Relaxed structures: InGaP2

In InGaP2, every Ga atom was replaced by B or Al. Each began in the structure of InGaP2, and the atoms and the lattice relaxed within its symmetry.

InAlP2 (P-4m2), held on the lattice of InGaP2, relaxed in PBEsol (Quantum ESPRESSO):
{"group": "P-4m2", "cell": {"a": 3.988, "c": 5.685}, "sites": [["Al", "1a", 0, 0, 0], ["In", "1c", 0.5, 0.5, 0.5], ["P", "2g", 0, 0.5, 0.2283]]}
